Relaxed structures: ScZnAlO4

Biaxial strain was applied to ScZnAlO4 in the (0001) plane. Positive strain is tensile. Indices refer to the conventional cell of the ordered crystal (R3m). The atoms and the rest of the lattice relaxed, so that the only stress is the imposed one.

ScZnAlO4 (R3m), -1% biaxial strain in the (0001) plane, relaxed in PBEsol:
{"group": "R3m", "cell": {"a": 3.182, "c": 25.442}, "sites": [["Al", "3a", 0, 0, 0.7859], ["O", "3a", 0, 0, 0.1182], ["O", "3a", 0, 0, 0.2975], ["O", "3a", 0, 0, 0.7118], ["O", "3a", 0, 0, 0.8603], ["Sc", "3a", 0, 0, 0.0053], ["Zn", "3a", 0, 0, 0.2211]]}

ScZnAlO4 (R3m), +1% biaxial strain in the (0001) plane, relaxed in PBEsol:
{"group": "R3m", "cell": {"a": 3.246, "c": 25.006}, "sites": [["Al", "3a", 0, 0, 0.2142], ["O", "3a", 0, 0, 0.1391], ["O", "3a", 0, 0, 0.2886], ["O", "3a", 0, 0, 0.702], ["O", "3a", 0, 0, 0.8819], ["Sc", "3a", 0, 0, 0.9945], ["Zn", "3a", 0, 0, 0.7798]]}

ScZnAlO4 (R3m), +2% biaxial strain in the (0001) plane, relaxed in PBEsol:
{"group": "R3m", "cell": {"a": 3.278, "c": 24.786}, "sites": [["Al", "3a", 0, 0, 0.7858], ["O", "3a", 0, 0, 0.118], ["O", "3a", 0, 0, 0.2983], ["O", "3a", 0, 0, 0.7112], ["O", "3a", 0, 0, 0.8613], ["Sc", "3a", 0, 0, 0.0056], ["Zn", "3a", 0, 0, 0.2199]]}

ScZnAlO4 (R3m), +2% biaxial strain in the (0001) plane, other dimensions held, relaxed in PBEsol:
{"group": "R3m", "cell": {"a": 3.278, "c": 25.225}, "sites": [["Al", "3a", 0, 0, 0.7857], ["O", "3a", 0, 0, 0.1181], ["O", "3a", 0, 0, 0.2982], ["O", "3a", 0, 0, 0.7114], ["O", "3a", 0, 0, 0.8608], ["Sc", "3a", 0, 0, 0.0056], ["Zn", "3a", 0, 0, 0.2202]]}
